Relaxed structures: Au2In3Sb

Biaxial strain was applied to Au2In3Sb in the (0001) plane. Positive strain is tensile. Indices refer to the conventional cell of the ordered crystal (R3m). The atoms and the rest of the lattice relaxed, so that the only stress is the imposed one.

Au2In3Sb (R3m), -0.75% biaxial strain in the (0001) plane, relaxed in PBEsol (VASP):
{"group": "R3m", "cell": {"a": 4.614, "c": 23.27}, "sites": [["Au", "3a", 0, 0, 0.0015], ["Au", "3a", 0, 0, 0.4995], ["In", "3a", 0, 0, 0.1241], ["In", "3a", 0, 0, 0.3787], ["In", "3a", 0, 0, 0.8731], ["Sb", "3a", 0, 0, 0.623]]}

Au2In3Sb (R3m), -1.5% biaxial strain in the (0001) plane, relaxed in PBEsol (VASP):
{"group": "R3m", "cell": {"a": 4.579, "c": 23.531}, "sites": [["Au", "3a", 0, 0, 0.0017], ["Au", "3a", 0, 0, 0.4993], ["In", "3a", 0, 0, 0.1234], ["In", "3a", 0, 0, 0.3793], ["In", "3a", 0, 0, 0.8739], ["Sb", "3a", 0, 0, 0.6223]]}

Au2In3Sb (R3m), -2.25% biaxial strain in the (0001) plane, relaxed in PBEsol (VASP):
{"group": "R3m", "cell": {"a": 4.544, "c": 23.784}, "sites": [["Au", "3a", 0, 0, 0.002], ["Au", "3a", 0, 0, 0.4991], ["In", "3a", 0, 0, 0.1229], ["In", "3a", 0, 0, 0.3799], ["In", "3a", 0, 0, 0.8746], ["Sb", "3a", 0, 0, 0.6215]]}

Au2In3Sb (R3m), -2.25% biaxial strain in the (0001) plane, other dimensions held, relaxed in PBEsol (VASP):
{"group": "R3m", "cell": {"a": 4.544, "c": 23.016}, "sites": [["Au", "3a", 0, 0, 0.0014], ["Au", "3a", 0, 0, 0.4996], ["In", "3a", 0, 0, 0.124], ["In", "3a", 0, 0, 0.3791], ["In", "3a", 0, 0, 0.8732], ["Sb", "3a", 0, 0, 0.6228]]}
